Relaxed structures: Zn8In8PO19

A second P atom was put on O sites at different distances from the first, in P-doped Zn2In2O5. All runs used one cell of 36 atoms, in which the atoms and the lattice relaxed.

Zn8In8PO19 (R3m), spin-polarized, relaxed in r2SCAN:
{"group": "R3m", "cell": {"a": 6.912, "c": 34.756}, "sites": [["In", "3a", 0, 0, 0.4106], ["In", "3a", 0, 0, 0.5772], ["In", "9b", 0.0046, 0.5023, 0.4151], ["In", "9b", 0.1716, 0.3432, 0.9092], ["O", "3a", 0, 0, 0.0728], ["O", "3a", 0, 0, 0.2151], ["O", "3a", 0, 0, 0.349], ["O", "3a", 0, 0, 0.4764], ["O", "9b", 0.0042, 0.5021, 0.087], ["O", "9b", 0.0047, 0.5024, 0.2138], ["O", "9b", 0.0228, 0.5114, 0.3533], ["O", "9b", 0.1678, 0.3356, 0.2748], ["O", "9b", 0.171, 0.3421, 0.8106], ["P", "3a", 0, 0, 0.9509], ["Zn", "3a", 0, 0, 0.0139], ["Zn", "3a", 0, 0, 0.1584], ["Zn", "9b", 0.0088, 0.5044, 0.1573], ["Zn", "9b", 0.1702, 0.3404, 0.3314]]}

Zn8In8PO19 (R3m), spin-polarized, relaxed in PBEsol:
{"group": "R3m", "cell": {"a": 6.911, "c": 34.678}, "sites": [["In", "3a", 0, 0, 0.4229], ["In", "3a", 0, 0, 0.5897], ["In", "9b", 0.0098, 0.5049, 0.4241], ["In", "9b", 0.169, 0.3379, 0.9182], ["O", "3a", 0, 0, 0.5235], ["O", "3a", 0, 0, 0.6513], ["O", "3a", 0, 0, 0.7849], ["O", "3a", 0, 0, 0.9277], ["O", "9b", 0.0024, 0.5012, 0.0585], ["O", "9b", 0.0091, 0.5045, 0.5226], ["O", "9b", 0.1688, 0.3376, 0.1196], ["O", "9b", 0.1689, 0.3378, 0.2455], ["O", "9b", 0.1781, 0.3561, 0.9803], ["P", "3a", 0, 0, 0.0493], ["Zn", "3a", 0, 0, 0.8416], ["Zn", "3a", 0, 0, 0.9863], ["Zn", "9b", 0.0073, 0.5037, 0.002], ["Zn", "9b", 0.1712, 0.3423, 0.1762]]}

Zn8In8PO19 (R3m), spin-polarized, relaxed in r2SCAN+D3(BJ)-ATM:
{"group": "R3m", "cell": {"a": 6.898, "c": 34.675}, "sites": [["In", "3a", 0, 0, 0.4105], ["In", "3a", 0, 0, 0.5772], ["In", "9b", 0.0046, 0.5023, 0.4152], ["In", "9b", 0.1715, 0.3431, 0.9092], ["O", "3a", 0, 0, 0.0729], ["O", "3a", 0, 0, 0.2151], ["O", "3a", 0, 0, 0.3489], ["O", "3a", 0, 0, 0.4764], ["O", "9b", 0.0043, 0.5022, 0.0872], ["O", "9b", 0.0046, 0.5023, 0.2137], ["O", "9b", 0.0228, 0.5114, 0.3533], ["O", "9b", 0.1678, 0.3356, 0.2748], ["O", "9b", 0.171, 0.342, 0.8106], ["P", "3a", 0, 0, 0.9509], ["Zn", "3a", 0, 0, 0.0139], ["Zn", "3a", 0, 0, 0.1584], ["Zn", "9b", 0.0088, 0.5044, 0.1572], ["Zn", "9b", 0.1702, 0.3404, 0.3314]]}

Zn4In4PO9 (Cm), close pair, relaxed in r2SCAN:
{"group": "Cm", "cell": {"a": 11.763, "b": 7.245, "c": 12.362, "beta": 110.64}, "sites": [["In", "2a", 0.0815, 0.5, 0.7622], ["In", "2a", 0.0944, 0, 0.7517], ["In", "2a", 0.4155, 0, 0.257], ["In", "2a", 0.4199, 0.5, 0.2676], ["In", "4b", 0.1668, 0.2887, 0.2593], ["In", "4b", 0.3371, 0.2582, 0.7626], ["O", "2a", 0.0155, 0.5, 0.5716], ["O", "2a", 0.0246, 0, 0.5663], ["O", "2a", 0.0441, 0.5, 0.1645], ["O", "2a", 0.15, 0.5, 0.9466], ["O", "2a", 0.1747, 0, 0.9414], ["O", "2a", 0.2883, 0.5, 0.3543], ["O", "2a", 0.3979, 0, 0.7373], ["O", "2a", 0.4355, 0.5, 0.7867], ["O", "4b", 0.0318, 0.2698, 0.3542], ["O", "4b", 0.1611, 0.2572, 0.7525], ["O", "4b", 0.2746, 0.272, 0.5785], ["O", "4b", 0.3037, 0.2686, 0.1664], ["O", "4b", 0.407, 0.244, 0.9464], ["P", "2a", 0.0666, 0, 0.1642], ["P", "2a", 0.2652, 0, 0.3567], ["Zn", "2a", 0.0012, 0.5, 0.9951], ["Zn", "2a", 0.0133, 0, 0.9672], ["Zn", "2a", 0.3362, 0, 0.5552], ["Zn", "2a", 0.3406, 0.5, 0.525], ["Zn", "4b", 0.0857, 0.2647, 0.5217], ["Zn", "4b", 0.2588, 0.2519, 0.0006]]}

Zn4In4PO9 (Cm), close pair, relaxed in PBEsol:
{"group": "Cm", "cell": {"a": 11.781, "b": 7.22, "c": 12.353, "beta": 110.66}, "sites": [["In", "2a", 0.0792, 0, 0.7314], ["In", "2a", 0.0841, 0.5, 0.7424], ["In", "2a", 0.4068, 0.5, 0.2489], ["In", "2a", 0.4182, 0, 0.237], ["In", "4b", 0.1633, 0.2421, 0.2373], ["In", "4b", 0.3331, 0.2123, 0.7406], ["O", "2a", 0.0642, 0, 0.2117], ["O", "2a", 0.1015, 0.5, 0.2631], ["O", "2a", 0.2118, 0, 0.6456], ["O", "2a", 0.3255, 0.5, 0.059], ["O", "2a", 0.3492, 0, 0.0526], ["O", "2a", 0.4556, 0, 0.8353], ["O", "2a", 0.4766, 0.5, 0.4346], ["O", "2a", 0.4849, 0, 0.4294], ["O", "4b", 0.0935, 0.2565, 0.053], ["O", "4b", 0.1957, 0.2332, 0.833], ["O", "4b", 0.2252, 0.2287, 0.4221], ["O", "4b", 0.3401, 0.2428, 0.2515], ["O", "4b", 0.468, 0.2325, 0.6454], ["P", "2a", 0.2336, 0.5, 0.642], ["P", "2a", 0.4347, 0.5, 0.8372], ["Zn", "2a", 0.1595, 0, 0.4748], ["Zn", "2a", 0.1627, 0.5, 0.4442], ["Zn", "2a", 0.487, 0.5, 0.033], ["Zn", "2a", 0.4987, 0, 0.0048], ["Zn", "4b", 0.2409, 0.2488, 0.9987], ["Zn", "4b", 0.414, 0.2362, 0.4774]]}

Zn4In4PO9 (Cm), close pair, relaxed in r2SCAN+D3(BJ)-ATM:
{"group": "Cm", "cell": {"a": 11.725, "b": 7.237, "c": 12.332, "beta": 110.7}, "sites": [["In", "2a", 0.0798, 0, 0.7318], ["In", "2a", 0.0852, 0.5, 0.7432], ["In", "2a", 0.4049, 0.5, 0.2484], ["In", "2a", 0.419, 0, 0.2378], ["In", "4b", 0.1627, 0.2413, 0.2373], ["In", "4b", 0.3335, 0.2111, 0.7407], ["O", "2a", 0.0639, 0, 0.2133], ["O", "2a", 0.1027, 0.5, 0.2624], ["O", "2a", 0.2117, 0, 0.6454], ["O", "2a", 0.3241, 0.5, 0.0585], ["O", "2a", 0.3495, 0, 0.0533], ["O", "2a", 0.4566, 0, 0.8358], ["O", "2a", 0.475, 0.5, 0.4341], ["O", "2a", 0.4851, 0, 0.4287], ["O", "4b", 0.0924, 0.2555, 0.0534], ["O", "4b", 0.1965, 0.2313, 0.8335], ["O", "4b", 0.2253, 0.2278, 0.4217], ["O", "4b", 0.3392, 0.2424, 0.248], ["O", "4b", 0.4685, 0.2301, 0.6457], ["P", "2a", 0.2354, 0.5, 0.6434], ["P", "2a", 0.4334, 0.5, 0.8358], ["Zn", "2a", 0.1593, 0, 0.4748], ["Zn", "2a", 0.1647, 0.5, 0.445], ["Zn", "2a", 0.4857, 0.5, 0.0325], ["Zn", "2a", 0.4988, 0, 0.0051], ["Zn", "4b", 0.2407, 0.2476, 0.9993], ["Zn", "4b", 0.4145, 0.2352, 0.4781]]}

Zn4In4PO9 (R3m), middle pair, spin-polarized, relaxed in r2SCAN:
{"group": "R3m", "cell": {"a": 7.066, "c": 34.597}, "sites": [["In", "3a", 0, 0, 0.4109], ["In", "3a", 0, 0, 0.5773], ["In", "9b", 0.0338, 0.5169, 0.4165], ["In", "9b", 0.1742, 0.3483, 0.9074], ["O", "3a", 0, 0, 0.2137], ["O", "3a", 0, 0, 0.3492], ["O", "3a", 0, 0, 0.478], ["O", "9b", 0.0018, 0.5009, 0.4808], ["O", "9b", 0.0037, 0.5019, 0.9399], ["O", "9b", 0.0068, 0.5034, 0.2151], ["O", "9b", 0.0102, 0.5051, 0.0895], ["O", "9b", 0.0397, 0.5198, 0.3508], ["P", "3a", 0, 0, 0.0739], ["P", "3a", 0, 0, 0.9479], ["Zn", "3a", 0, 0, 0.0104], ["Zn", "3a", 0, 0, 0.1561], ["Zn", "9b", 0.0104, 0.5052, 0.1582], ["Zn", "9b", 0.1704, 0.3409, 0.33]]}

Zn4In4PO9 (R3m), middle pair, spin-polarized, relaxed in PBEsol:
{"group": "R3m", "cell": {"a": 7.067, "c": 34.411}, "sites": [["In", "3a", 0, 0, 0.4107], ["In", "3a", 0, 0, 0.5769], ["In", "9b", 0.0357, 0.5179, 0.4158], ["In", "9b", 0.174, 0.348, 0.9073], ["O", "3a", 0, 0, 0.2135], ["O", "3a", 0, 0, 0.3489], ["O", "3a", 0, 0, 0.4783], ["O", "9b", 0.0018, 0.5009, 0.4808], ["O", "9b", 0.0033, 0.5017, 0.9398], ["O", "9b", 0.0061, 0.5031, 0.215], ["O", "9b", 0.0112, 0.5056, 0.0907], ["O", "9b", 0.0378, 0.5189, 0.3506], ["P", "3a", 0, 0, 0.0757], ["P", "3a", 0, 0, 0.9478], ["Zn", "3a", 0, 0, 0.011], ["Zn", "3a", 0, 0, 0.1555], ["Zn", "9b", 0.0097, 0.5048, 0.1579], ["Zn", "9b", 0.1706, 0.3411, 0.3298]]}

Zn4In4PO9 (R3m), middle pair, spin-polarized, relaxed in r2SCAN+D3(BJ)-ATM:
{"group": "R3m", "cell": {"a": 7.059, "c": 34.39}, "sites": [["In", "3a", 0, 0, 0.4228], ["In", "3a", 0, 0, 0.5889], ["In", "9b", 0.0146, 0.5073, 0.4262], ["In", "9b", 0.1843, 0.3687, 0.9175], ["O", "3a", 0, 0, 0.5219], ["O", "3a", 0, 0, 0.6509], ["O", "3a", 0, 0, 0.7866], ["O", "9b", 0.1683, 0.3366, 0.8525], ["O", "9b", 0.1687, 0.3374, 0.3935], ["O", "9b", 0.1699, 0.3398, 0.1182], ["O", "9b", 0.1719, 0.3438, 0.2439], ["O", "9b", 0.1861, 0.3722, 0.9826], ["P", "3a", 0, 0, 0.0516], ["P", "3a", 0, 0, 0.9239], ["Zn", "3a", 0, 0, 0.8444], ["Zn", "3a", 0, 0, 0.9886], ["Zn", "9b", 0.0063, 0.5032, 0.0033], ["Zn", "9b", 0.1714, 0.3428, 0.1753]]}

Zn4In4PO9 (Cm), far pair, spin-polarized, relaxed in r2SCAN:
{"group": "Cm", "cell": {"a": 12.123, "b": 6.951, "c": 12.293, "beta": 108.14}, "sites": [["In", "2a", 0.0849, 0.5, 0.7655], ["In", "2a", 0.0895, 0, 0.7782], ["In", "2a", 0.419, 0.5, 0.266], ["In", "2a", 0.4228, 0, 0.2567], ["In", "4b", 0.1803, 0.2592, 0.2623], ["In", "4b", 0.3294, 0.2443, 0.7538], ["O", "2a", 0.0352, 0.5, 0.5735], ["O", "2a", 0.0613, 0.5, 0.1727], ["O", "2a", 0.1443, 0.5, 0.9558], ["O", "2a", 0.1498, 0, 0.9605], ["O", "2a", 0.2817, 0.5, 0.3478], ["O", "2a", 0.2964, 0, 0.3588], ["O", "2a", 0.4082, 0, 0.7223], ["O", "2a", 0.4189, 0.5, 0.7883], ["O", "4b", 0.0363, 0.2559, 0.3457], ["O", "4b", 0.1782, 0.2557, 0.79], ["O", "4b", 0.2686, 0.2603, 0.5684], ["O", "4b", 0.3141, 0.2526, 0.171], ["O", "4b", 0.3942, 0.228, 0.9427], ["P", "2a", 0.0221, 0, 0.5674], ["P", "2a", 0.0595, 0, 0.1452], ["Zn", "2a", 0.3256, 0.5, 0.5172], ["Zn", "2a", 0.3494, 0, 0.5268], ["Zn", "2a", 0.4639, 0.5, 0.9599], ["Zn", "2a", 0.4996, 0, 0.0056], ["Zn", "4b", 0.0954, 0.2734, 0.5116], ["Zn", "4b", 0.2467, 0.2513, 0.998]]}

Zn4In4PO9 (Cm), far pair, spin-polarized, relaxed in PBEsol:
{"group": "Cm", "cell": {"a": 12.094, "b": 6.968, "c": 12.291, "beta": 108.65}, "sites": [["In", "2a", 0.0855, 0.5, 0.765], ["In", "2a", 0.0917, 0, 0.7746], ["In", "2a", 0.4157, 0.5, 0.2659], ["In", "2a", 0.4201, 0, 0.2561], ["In", "4b", 0.1776, 0.259, 0.262], ["In", "4b", 0.3307, 0.2452, 0.7542], ["O", "2a", 0.0347, 0.5, 0.5742], ["O", "2a", 0.0595, 0.5, 0.1725], ["O", "2a", 0.1448, 0.5, 0.9557], ["O", "2a", 0.1502, 0, 0.9582], ["O", "2a", 0.2807, 0.5, 0.348], ["O", "2a", 0.2932, 0, 0.3585], ["O", "2a", 0.4072, 0, 0.7203], ["O", "2a", 0.4217, 0.5, 0.7879], ["O", "4b", 0.0347, 0.2582, 0.3459], ["O", "4b", 0.1813, 0.2569, 0.7947], ["O", "4b", 0.2691, 0.2615, 0.5684], ["O", "4b", 0.3099, 0.2505, 0.1701], ["O", "4b", 0.3985, 0.2308, 0.9443], ["P", "2a", 0.0236, 0, 0.5647], ["P", "2a", 0.0518, 0, 0.1479], ["Zn", "2a", 0.0013, 0.5, 0.0053], ["Zn", "2a", 0.3267, 0.5, 0.5182], ["Zn", "2a", 0.3484, 0, 0.527], ["Zn", "2a", 0.4738, 0.5, 0.959], ["Zn", "4b", 0.0951, 0.2749, 0.5121], ["Zn", "4b", 0.247, 0.2521, 0.9965]]}

Zn4In4PO9 (Cm), far pair, spin-polarized, relaxed in r2SCAN+D3(BJ)-ATM:
{"group": "Cm", "cell": {"a": 12.098, "b": 6.936, "c": 12.254, "beta": 108.07}, "sites": [["In", "2a", 0.0847, 0.5, 0.7656], ["In", "2a", 0.089, 0, 0.7787], ["In", "2a", 0.4197, 0.5, 0.2658], ["In", "2a", 0.4231, 0, 0.2565], ["In", "4b", 0.1808, 0.2591, 0.2625], ["In", "4b", 0.3289, 0.2439, 0.7535], ["O", "2a", 0.0354, 0.5, 0.5735], ["O", "2a", 0.0619, 0.5, 0.1728], ["O", "2a", 0.1443, 0.5, 0.9561], ["O", "2a", 0.1496, 0, 0.9613], ["O", "2a", 0.2822, 0.5, 0.3479], ["O", "2a", 0.2967, 0, 0.3587], ["O", "2a", 0.408, 0, 0.7217], ["O", "2a", 0.4181, 0.5, 0.7881], ["O", "4b", 0.0367, 0.2557, 0.3456], ["O", "4b", 0.178, 0.2555, 0.7906], ["O", "4b", 0.2686, 0.26, 0.568], ["O", "4b", 0.3148, 0.2528, 0.1709], ["O", "4b", 0.3938, 0.2273, 0.9426], ["P", "2a", 0.0223, 0, 0.5677], ["P", "2a", 0.0605, 0, 0.1444], ["Zn", "2a", 0.3258, 0.5, 0.5173], ["Zn", "2a", 0.3495, 0, 0.5269], ["Zn", "2a", 0.4618, 0.5, 0.96], ["Zn", "2a", 0.4995, 0, 0.0056], ["Zn", "4b", 0.0954, 0.2732, 0.5115], ["Zn", "4b", 0.2464, 0.2511, 0.998]]}
